Monoclinic Mn3SnP4O16 from first principles

The starting structure is Materials Project mp-756099.

VASP relaxed the atoms and the lattice in PBE+U, with PBE PAW potentials (O, P, Mn_pv, Sn_d), a 520 eV cutoff, Gaussian smearing of 0.05 eV, U = 3.9 eV on Mn d and 5×4×2 k-points along the computed cell's own vectors. r2SCAN was run once at that geometry, with no U, from the same starting spins. The spins are collinear and spin–orbit coupling is left out, so no moment has an orbital part. An atom's moment is the part within a sphere round it, so the atoms' moments needn't add up to the cell's. In a test, such moments on V to Ni lay typically 0.2 to 0.4 μB from measured ordered moments. In a test, a search of spin orders like the one below ended with antiparallel spins for three in four known antiferromagnets, and with parallel ones for seven in eight ferromagnets.

Computing times, on virtual CPUs of a shared Intel Xeon server
Method | k-points | Work | Runs | Total CPU time
PBE+U (VASP) | 5×4×2 | 1 cell of 24 atoms, relaxed | 4 | 2 h
r2SCAN (VASP) | 5×4×2 | 1 cell of 24 atoms, fixed geometry | 1 | 66 min
A total includes any relaxation, mostly from another method's geometry, and further runs for band edges, spin states, other properties or references, whose cells and meshes can differ.

The PBE+U formation energy is against the pure elements, each relaxed by the same method but with no U on Mn. It includes the fitted corrections of Wang et al. (2021) that the Materials Project uses: −0.687 eV for each O and −1.668 eV for each Mn. In a test on known compounds, such values lay typically 0.05 eV per atom from measured enthalpies, and over 0.18 in one case of ten. It doesn't show whether the crystal is stable against other compounds.

The crystal is monoclinic (Pm). Its 24-atom cell in JSON:
{"lattice_angstrom": [[4.9923, 0.0, -0.0004], [0.0, 6.0741, 0.0], [-0.1144, 0.0, 10.0287]], "species": ["O", "O", "O", "O", "O", "O", "O", "O", "O", "O", "O", "O", "O", "O", "O", "O", "P", "P", "P", "P", "Mn", "Mn", "Mn", "Sn"], "fractional": [[0.1674, 0.0, 0.5493], [0.239, 0.7995, 0.3302], [0.239, 0.2005, 0.3302], [0.2125, 0.5, 0.6118], [0.286, 0.5, 0.1308], [0.2328, 0.8042, 0.8346], [0.2328, 0.1958, 0.8346], [0.3577, 0.0, 0.0563], [0.6426, 0.5, 0.9577], [0.7347, 0.2997, 0.1769], [0.7347, 0.7003, 0.1769], [0.6888, 0.0, 0.8724], [0.7937, 0.0, 0.3786], [0.7683, 0.2987, 0.6605], [0.7683, 0.7013, 0.6605], [0.8421, 0.5, 0.4393], [0.1011, 0.0, 0.3969], [0.3877, 0.0, 0.9052], [0.5922, 0.5, 0.1064], [0.9138, 0.5, 0.5889], [0.0804, 0.5, 0.2892], [0.4464, 0.5, 0.7801], [0.589, 0.0, 0.2147], [0.9492, 0.0, 0.718]]}

Spin moments in μB, in the same order of atoms:
PBE+U: −0.01 0.01 0.01 0.01 −0.04 0.01 0.01 −0.02 −0.02 0.00 0.00 0.00 −0.03 0.01 0.01 −0.02 0.01 0.01 0.02 0.01 3.95 4.60 3.98 0.01
r2SCAN: 0.00 0.03 0.03 0.02 −0.01 0.02 0.02 0.00 0.00 0.03 0.03 0.00 −0.01 0.02 0.02 0.00 0.01 0.01 0.02 0.01 3.83 4.48 3.89 0.01

Net spin moment of the 24-atom cell: PBE+U gives 13.00 μB, r2SCAN gives 13.00 μB
Formation energy: PBE+U gives −2.459 eV/atom
Volume: PBE+U gives 12.67 Å³ per atom

In PBE+U the state given has parallel spins, and a gap at the computed k-points. Its spins started with sizes of 5 μB on Mn. The crystal was first relaxed from a start with parallel spins, and two other patterns of signs were then tried at that geometry. The first state is the one given. The nearest other had antiparallel spins that don't cancel, with a net moment of 5.00 μB for this cell, and lay 4 meV per atom of Mn above it. So small a difference leaves the true order open. The relaxation kept the symmetry of the atoms and their starting spins. Any distortions of under 0.02 Å were then averaged out.